Relaxed structures: Zr3TaC2

The Zr and Ta atoms of Zr3TaC2 were arranged in different patterns on the sites that they share. All patterns used one cell of 12 atoms with 8 of these sites, and the atoms and the lattice relaxed.

Zr3TaC2 (P-3m1), relaxed in OFR2 (VASP):
{"group": "P-3m1", "cell": {"a": 6.5, "c": 5.274}, "sites": [["C", "1a", 0, 0, 0], ["C", "3e", 0, 0.5, 0], ["Ta", "2d", "1/3", "2/3", 0.2109], ["Zr", "6i", 0.1664, 0.3328, 0.7481]]}

Zr3TaC2 (Pm), relaxed in r2SCAN (our DFT code):
{"group": "Pm", "cell": {"a": 5.294, "b": 3.249, "c": 5.691, "beta": 92.14}, "sites": [["C", "1a", 0.002, 0, 0.5091], ["C", "1b", 0.0146, 0.5, 0.9915], ["Ta", "1a", 0.2231, 0, 0.8353], ["Zr", "1a", 0.7681, 0, 0.1579], ["Zr", "1b", 0.2491, 0.5, 0.3448], ["Zr", "1b", 0.743, 0.5, 0.6614]]}

Zr3TaC2 (Pm), relaxed in PBEsol (our DFT code):
{"group": "Pm", "cell": {"a": 5.251, "b": 3.218, "c": 5.621, "beta": 91.6}, "sites": [["C", "1a", 0.014, 0, 0.9923], ["C", "1b", 0.0014, 0.5, 0.508], ["Ta", "1b", 0.226, 0.5, 0.8336], ["Zr", "1a", 0.2493, 0, 0.3425], ["Zr", "1a", 0.7431, 0, 0.6644], ["Zr", "1b", 0.7662, 0.5, 0.1591]]}

Zr3TaC2 (Pm), relaxed in OFR2 (VASP):
{"group": "Pm", "cell": {"a": 5.263, "b": 3.234, "c": 5.657, "beta": 91.79}, "sites": [["C", "1a", 0.0018, 0, 0.5083], ["C", "1b", 0.0141, 0.5, 0.9921], ["Ta", "1a", 0.227, 0, 0.8344], ["Zr", "1a", 0.7653, 0, 0.1585], ["Zr", "1b", 0.2504, 0.5, 0.3434], ["Zr", "1b", 0.7415, 0.5, 0.6633]]}

Zr3TaC2 (C2/m), relaxed in PBEsol (our DFT code):
{"group": "C2/m", "cell": {"a": 11.244, "b": 6.526, "c": 5.491, "beta": 109.18}, "sites": [["C", "4g", 0, 0.2599, 0], ["C", "4i", 0.2484, 0.5, 0.0111], ["Ta", "4i", 0.1196, 0.5, 0.2195], ["Zr", "4i", 0.1237, 0, 0.233], ["Zr", "8j", 0.1288, 0.2541, 0.7486]]}

Zr3TaC2 (C2/m), relaxed in OFR2 (VASP):
{"group": "C2/m", "cell": {"a": 11.291, "b": 6.559, "c": 5.508, "beta": 109.02}, "sites": [["C", "4g", 0, 0.2601, 0], ["C", "4i", 0.2484, 0.5, 0.0114], ["Ta", "4i", 0.1194, 0.5, 0.2194], ["Zr", "4i", 0.1235, 0, 0.2329], ["Zr", "8j", 0.1292, 0.2544, 0.7471]]}
